Crystal record: AuPdGa2 (Fm-3m)

AuPdGa2 was modelled from AuCuZn2 (Fm-3m) by replacing Cu by Sc, then replacing Zn by Ga, then replacing Sc by Pd.

The geometry is from PBE (VASP, 520 eV cutoff) under symmetry constraints. Values from the machine-learned potential MACE-MPA-0 follow a separate relaxation.

Computing times, on virtual CPUs of a shared server
Method | k-points | One run
PBE (VASP) | 9×9×9 | not given
MS2 (GPAW) | 9×9×9 | 1.7 min on 2 CPUs
MACE-MPA-0 | n/a | under 1 s on 1 CPU
One run is the wall time to compute the 4-atom cell from scratch, at fixed geometry with those k-points, plus any analysis of its bands, orbitals and charges, which differs between methods.

A machine-learned potential finds that this structure, once disturbed, distorts and gains at least 73 meV per atom. The density of states is a broadened average over interpolated bands, and can be 20% or more from the value at the Fermi level itself. The Fermi velocity is from interpolated bands, which at times puts it 10 to 20% too low.

Cubic, Fm-3m (No. 225), with a = 6.382 Å
Pd 4b (0, 0, 1/2)
Ga 8c (1/4, 1/4, 1/4)
Au 4a (0, 0, 0)

Formation energy (eV/atom): PBE gives −0.296, MACE-MPA-0 gives −0.293
Volume per atom (Å³): PBE gives 16.25, MACE-MPA-0 gives 16.45
Density of states at E_F (states/eV per atom): PBE gives 0.30
Highest phonon at Γ (cm⁻¹): PBE gives 136, MACE-MPA-0 gives 133
Mean Fermi velocity (10⁵ m/s): PBE gives 9.1

It has no band gap in PBE.

At 0 K, PBE finds no imaginary vibration at the zone centre, though MACE-MPA-0 finds almost no stiffness against one strain.